Computed properties of Mg2Pt3Si (R-3m)

This crystal was modelled from Mg2Ni3Si (R-3m) by replacing Ni by Pt.

Method
Structure relaxed by r2SCAN in the program VASP. Also run on that structure: the hybrid HSE06 (VASP) and the hybrid sX-LDA (VASP). Relaxed separately: the machine-learned potential PET-OMat-S.

Computing times, on virtual CPUs of a shared Intel Xeon server
Method | k-points | One run
r2SCAN (VASP) | 9×9×9 | not given
r2SCAN (GPAW) | 9×9×9 | 4.5 min on 8 CPUs
SCAN (VASP) | 9×9×9 | not given
MS-PBEl (VASP) | 9×9×9 | not given
HSE06 (VASP) | 8×8×8 | not given
sX-LDA (VASP) | 8×8×8 | not given
PET-OMat-S | n/a | under 1 s on 1 CPU
One run is the wall time to compute the 6-atom cell from scratch, at fixed geometry with those k-points, plus any analysis of its bands, orbitals and charges, which differs between methods. HSE06 (VASP) takes its exact exchange from every second k-point along each axis. sX-LDA (VASP) takes its exact exchange from every second k-point along each axis.

HSE06 tends to make a metal's bands too wide and its moments too large, so a GGA is often nearer to measurement. sX-LDA tends to make a metal's bands too wide and its moments too large, so a GGA is often nearer to measurement. sX-LDA is the LDA with full exact exchange under Thomas-Fermi (exponential) screening. This is VASP's form of it, with one range for all crystals, so its errors needn't be those of other published forms. The density of states is a broadened average over interpolated bands, and can be 20% or more from the value at the Fermi level itself.

Structure
The crystal is trigonal (R-3m). Its primitive cell in extended XYZ format, in Å:
6
Lattice="3.7577 2.7167 -1.5685 3.7577 0 3.1369 3.7577 -2.7167 -1.5685" pbc="T T T"
Mg 4.211 0 0
Mg 7.062 0 0
Si 0 0 0
Pt 1.879 -1.358 -0.784
Pt 1.879 1.358 -0.784
Pt 1.879 0 1.568

Stability
At 0 K, PET-OMat-S finds it unstable, with imaginary vibration at the zone centre (down to 26i cm⁻¹).

Properties
Property | Method and value
Formation energy (eV/atom) | r2SCAN gives −0.875, PET-OMat-S gives −0.814
Volume per atom (Å³) | r2SCAN gives 16.01, PET-OMat-S gives 16.34
Bulk modulus (GPa) | PET-OMat-S gives 148
Density of states at E_F (states/eV per atom) | r2SCAN gives 0.23, HSE06 gives 0.14, sX-LDA gives 0.16

It has no band gap in r2SCAN, and the states at the Fermi level are mainly Pt d. It has none in HSE06 or sX-LDA either.